Relaxed structures: HfTi3O8

Biaxial strain was applied to HfTi3O8 in the (010) plane. Positive strain is tensile. Indices refer to the conventional cell of the ordered crystal (Cmmm). On the tetragonal axes of the simpler crystal in which Ti and Hf aren't told apart, (010) is of the type {110}. The atoms and the rest of the lattice relaxed, so that the only stress is the imposed one.

HfTi3O8 (Cmmm), -1.5% biaxial strain in the (010) plane, relaxed in PBEsol (VASP):
{"group": "Cmmm", "cell": {"a": 6.453, "b": 6.625, "c": 5.936}, "sites": [["Hf", "2c", 0, 0.5, 0.5], ["O", "4i", 0, 0.1959, 0], ["O", "4j", 0, 0.1887, 0.5], ["O", "8o", 0.2007, 0.5, 0.2368], ["Ti", "2b", 0, 0.5, 0], ["Ti", "4k", 0, 0, 0.2452]]}

HfTi3O8 (Cmmm), -0.75% biaxial strain in the (010) plane, relaxed in PBEsol (VASP):
{"group": "Cmmm", "cell": {"a": 6.502, "b": 6.608, "c": 5.981}, "sites": [["Hf", "2c", 0, 0.5, 0.5], ["O", "4i", 0, 0.1953, 0], ["O", "4j", 0, 0.1881, 0.5], ["O", "8o", 0.2002, 0.5, 0.237], ["Ti", "2b", 0, 0.5, 0], ["Ti", "4k", 0, 0, 0.2451]]}

HfTi3O8 (Cmmm), +0.75% biaxial strain in the (010) plane, relaxed in PBEsol (VASP):
{"group": "Cmmm", "cell": {"a": 6.576, "b": 6.6, "c": 6.071}, "sites": [["Hf", "2c", 0, 0.5, 0.5], ["O", "4g", 0.1942, 0, 0], ["O", "4h", 0.187, 0, 0.5], ["O", "8n", 0, 0.3008, 0.2374], ["Ti", "2b", 0, 0.5, 0], ["Ti", "4k", 0, 0, 0.2449]]}

HfTi3O8 (Cmmm), +1.5% biaxial strain in the (010) plane, relaxed in PBEsol (VASP):
{"group": "Cmmm", "cell": {"a": 6.559, "b": 6.649, "c": 6.117}, "sites": [["Hf", "2c", 0, 0.5, 0.5], ["O", "4g", 0.1936, 0, 0], ["O", "4h", 0.1864, 0, 0.5], ["O", "8n", 0, 0.3013, 0.2376], ["Ti", "2b", 0, 0.5, 0], ["Ti", "4k", 0, 0, 0.2448]]}

HfTi3O8 (Cmmm), +1.5% biaxial strain in the (010) plane, other dimensions held, relaxed in PBEsol (VASP):
{"group": "Cmmm", "cell": {"a": 6.592, "b": 6.649, "c": 6.117}, "sites": [["Hf", "2c", 0, 0.5, 0.5], ["O", "4g", 0.1933, 0, 0], ["O", "4h", 0.1866, 0, 0.5], ["O", "8n", 0, 0.3015, 0.2375], ["Ti", "2b", 0, 0.5, 0], ["Ti", "4k", 0, 0, 0.2447]]}
